HfMo2VO8 (C222)

HfMo2VO8 was derived from HfTi2VO8 (C222; itself made from TiO2 by substitution) by replacing Ti by Mo.

Structure relaxed by r2SCAN in the program VASP. Relaxed separately: the machine-learned potential PET-OMat-S.

Computing times, on virtual CPUs of a shared Intel Xeon server
Method | k-points | One run
r2SCAN (VASP) | 6×6×6 | 5.2 min on 12 CPUs
SCAN (VASP) | 6×6×6 | 7.3 min on 8 CPUs
PET-OMat-S | n/a | under 1 s on 1 CPU
One run is the wall time to compute the 12-atom cell from scratch, at fixed geometry with those k-points, plus any analysis of its bands, orbitals and charges, which differs between methods.

r2SCAN tends to overstate a metal's moments. r2SCAN often misses the gap of magnetic compounds like this one. Bulk HfMo2VO8 was computed with parallel spins. At its relaxed geometry under PBEsol, one antiparallel start ends about 35 meV per magnetic atom lower, so the moment, gap and stability given are not the ground state's. That test may not hold for r2SCAN, which finds much larger moments. A review of the runs doubts the formation energy and spin moment per atom from PBEsol (VASP), as the run may have ended in a false, metastable or unconverged electronic or spin state.

Formation energy (eV/atom): r2SCAN gives −2.572
Spin moment per atom (μB): r2SCAN gives 0.42
Volume per atom (Å³): r2SCAN gives 12.64, PET-OMat-S gives 13.07
Bulk modulus (GPa): PET-OMat-S gives 172

It has no band gap in r2SCAN, and the states at the Fermi level are mainly Mo d and V d. Local-orbital PBEsol in the program CP2K has no result, as it didn't converge within the allowed steps.

At 0 K, PET-OMat-S finds no imaginary vibration at the zone centre.

The crystal is orthorhombic (C222). Its primitive cell in POSCAR format:
HfMo2VO8
1.0
0 5.0286 2.7396
0 -5.0286 2.7396
5.5059 0 0
O Mo V Hf
8 2 1 1
Direct
0.7093 0.8019 0.7571
0.2013 0.7987 0
0.2907 0.1981 0.7571
0.7987 0.2013 0
0.1981 0.2907 0.2429
0.7094 0.2906 0.5
0.8019 0.7093 0.2429
0.2906 0.7094 0.5
0.5 0 0.7568
0 0.5 0.2432
0 0 0
0.5 0.5 0.5